Crystal record: Ge5S2SeTe2 (I4mm)

This crystal was modelled from Pb5S2SeTe2 (I4mm; itself made from PbS by substitution) by replacing Pb by Ge.

We optimised the atoms and lattice with plane-wave PBE in VASP, keeping the symmetry. For comparison we relaxed it with the machine-learned potential MACE-MPA-0.

Computing times, on virtual CPUs of a shared server
Method | k-points | One run
PBE (VASP) | 6×6×6 | 3.7 min on 1 CPU
MS2 (VASP) | 6×6×6 | 6.4 min on 4 CPUs
MACE-MPA-0 | n/a | under 1 s on 1 CPU
One run is the wall time to compute the 10-atom cell from scratch, at fixed geometry with those k-points, plus any analysis of its bands, orbitals and charges, which differs between methods.

A machine-learned potential finds that this structure, once disturbed, distorts and gains at least 38 meV per atom. Spin-orbit coupling is left out of the properties listed below, though the crystal holds Te. The formation energy's elemental references include the S8 molecule.

The crystal is tetragonal, I4mm (No. 107), with a = 4.068 Å, c = 29.547 Å. Its sites are S 2a (0, 0, 0.0970), 2a (0, 0, 0.8931); Se 2a (0, 0, 0.6924); Te 2a (0, 0, 0.2934), 2a (0, 0, 0.4952); Ge 2a (0, 0, 0.0139), 2a (0, 0, 0.6055), 2a (0, 0, 0.1983), 2a (0, 0, 0.8109), 2a (0, 0, 0.4002).

At 0 K, MACE-MPA-0 finds it unstable, with imaginary vibration at the zone centre (down to 110i cm⁻¹).

Property | Method and value
Band gap (eV) | PBE gives 0.37
Formation energy (eV/atom) | PBE gives −0.113, MACE-MPA-0 gives −0.141
Volume per atom (Å³) | PBE gives 24.44, MACE-MPA-0 gives 24.19
Harmonic-mean electron mass (m_e) | PBE gives 0.204
Harmonic-mean hole mass (m_e) | PBE gives 0.16

In PBE the gap is indirect; the conduction edge is mainly Ge p.